Relaxed structures: BaCaLuAsO6

Biaxial strain was applied to BaCaLuAsO6 in the (001) plane. Positive strain is tensile. The atoms and the rest of the lattice relaxed, so that the only stress is the imposed one.

BaCaLuAsO6 (P42/mmc), -1% biaxial strain in the (001) plane, relaxed in PBE (VASP):
{"group": "P4_2/mmc", "cell": {"a": 5.653, "c": 8.096}, "sites": [["As", "2c", 0, 0.5, 0], ["Ba", "2e", 0, 0, 0.25], ["Ca", "2f", 0.5, 0.5, 0.25], ["Lu", "2d", 0, 0.5, 0.5], ["O", "4i", 0, 0.5, 0.2319], ["O", "8q", 0.2379, 0.2737, 0]]}

BaCaLuAsO6 (P42/mmc), +1% biaxial strain in the (001) plane, relaxed in PBE (VASP):
{"group": "P4_2/mmc", "cell": {"a": 5.767, "c": 8.002}, "sites": [["As", "2c", 0, 0.5, 0], ["Ba", "2e", 0, 0, 0.25], ["Ca", "2f", 0.5, 0.5, 0.25], ["Lu", "2d", 0, 0.5, 0.5], ["O", "4i", 0, 0.5, 0.2317], ["O", "8q", 0.2379, 0.2742, 0]]}

BaCaLuAsO6 (P42/mmc), +2% biaxial strain in the (001) plane, relaxed in PBE (VASP):
{"group": "P4_2/mmc", "cell": {"a": 5.824, "c": 7.961}, "sites": [["As", "2c", 0, 0.5, 0], ["Ba", "2e", 0, 0, 0.25], ["Ca", "2f", 0.5, 0.5, 0.25], ["Lu", "2d", 0, 0.5, 0.5], ["O", "4i", 0, 0.5, 0.2316], ["O", "8q", 0.2379, 0.2745, 0]]}

BaCaLuAsO6 (P42/mmc), +2% biaxial strain in the (001) plane, other dimensions held, relaxed in PBE (VASP):
{"group": "P4_2/mmc", "cell": {"a": 5.824, "c": 8.047}, "sites": [["As", "2c", 0, 0.5, 0], ["Ba", "2e", 0, 0, 0.25], ["Ca", "2f", 0.5, 0.5, 0.25], ["Lu", "2d", 0, 0.5, 0.5], ["O", "4i", 0, 0.5, 0.2315], ["O", "8q", 0.2374, 0.2743, 0]]}
